Relaxed structures: Cu2Ag5In3

Hydrostatic pressure was applied to Cu2Ag5In3. The atoms and the lattice relaxed at each pressure.

Cu2Ag5In3 (Pm), at 1.5 GPa, relaxed in PBE:
{"group": "Pm", "cell": {"a": 6.633, "b": 3.087, "c": 9.359, "beta": 101.54}, "sites": [["Ag", "1a", 0.0085, 0, 0.0135], ["Ag", "1a", 0.6067, 0, 0.3545], ["Ag", "1a", 0.8207, 0, 0.7046], ["Ag", "1b", 0.1951, 0.5, 0.807], ["Ag", "1b", 0.3707, 0.5, 0.1271], ["Cu", "1a", 0.1656, 0, 0.3007], ["Cu", "1b", 0.8387, 0.5, 0.199], ["In", "1a", 0.3927, 0, 0.5908], ["In", "1b", 0.6263, 0.5, 0.9155], ["In", "1b", 0.975, 0.5, 0.4874]]}

Cu2Ag5In3 (Pm), at 3 GPa, relaxed in PBE:
{"group": "Pm", "cell": {"a": 6.615, "b": 3.054, "c": 9.315, "beta": 101.77}, "sites": [["Ag", "1a", 0.0082, 0, 0.0135], ["Ag", "1a", 0.6065, 0, 0.3571], ["Ag", "1a", 0.8199, 0, 0.7034], ["Ag", "1b", 0.1949, 0.5, 0.8072], ["Ag", "1b", 0.373, 0.5, 0.1266], ["Cu", "1a", 0.1669, 0, 0.3006], ["Cu", "1b", 0.8358, 0.5, 0.1987], ["In", "1a", 0.3923, 0, 0.5917], ["In", "1b", 0.6259, 0.5, 0.9143], ["In", "1b", 0.9766, 0.5, 0.4871]]}

Cu2Ag5In3 (Pm), at 6 GPa, relaxed in PBE:
{"group": "Pm", "cell": {"a": 6.584, "b": 3.003, "c": 9.222, "beta": 102.1}, "sites": [["Ag", "1a", 0.0075, 0, 0.0132], ["Ag", "1a", 0.6066, 0, 0.3607], ["Ag", "1a", 0.8186, 0, 0.7016], ["Ag", "1b", 0.1946, 0.5, 0.8073], ["Ag", "1b", 0.3756, 0.5, 0.1258], ["Cu", "1a", 0.1692, 0, 0.3007], ["Cu", "1b", 0.8319, 0.5, 0.1983], ["In", "1a", 0.392, 0, 0.5931], ["In", "1b", 0.6249, 0.5, 0.9125], ["In", "1b", 0.9791, 0.5, 0.4868]]}
